Relaxed structures: Ni3Fe

Films of Ni3Fe with (111) faces were cut to different thicknesses. Each has the bulk's composition, and bare surfaces. The in-plane lattice was held at the bulk's, and all atoms relaxed.

The (111) surface of Ni3Fe (Pm-3m), 4.1 Å film, spin-polarized, relaxed in PBE (VASP):
8
Lattice="5.0082 0 0 -2.5041 4.3372 0 0 0 15.0453" pbc="T T F"
Ni 0 1.457 6.53
Ni -1.242 3.609 6.53
Ni 1.242 3.609 6.53
Fe 2.504 1.446 6.566
Ni 1.262 0.729 8.515
Ni 3.746 0.729 8.515
Fe 0 2.891 8.48
Ni 2.504 2.88 8.515

The (111) surface of Ni3Fe (Pm-3m), 6.1 Å film, spin-polarized, relaxed in PBE (VASP):
12
Lattice="5.0082 0 0 -2.5041 4.3372 0 0 0 17.0907" pbc="T T F"
Fe 2.504 1.446 6.528
Ni 0 1.459 6.538
Ni -1.241 3.608 6.538
Ni 1.241 3.608 6.538
Ni 1.252 0.723 8.545
Ni 3.756 0.723 8.545
Fe 0 2.891 8.545
Ni 2.504 2.891 8.545
Fe 0 0 10.563
Ni -1.241 2.175 10.552
Ni 1.241 2.175 10.552
Ni 0 4.324 10.552

The (111) surface of Ni3Fe (Pm-3m), 8.2 Å film, spin-polarized, relaxed in PBE (VASP):
16
Lattice="5.0082 0 0 -2.5041 4.3372 0 0 0 19.136" pbc="T T F"
Ni 0 1.454 6.53
Ni -1.245 3.61 6.53
Ni 1.245 3.61 6.53
Fe 2.504 1.446 6.553
Fe 0 2.891 8.49
Ni 1.249 0.721 8.555
Ni 3.76 0.721 8.555
Ni 2.504 2.896 8.555
Fe 0 0 10.646
Ni -1.249 2.171 10.581
Ni 1.249 2.171 10.581
Ni 0 4.333 10.581
Ni 0 1.438 12.606
Fe 2.504 1.446 12.583
Ni -1.259 3.618 12.606
Ni 1.259 3.618 12.606
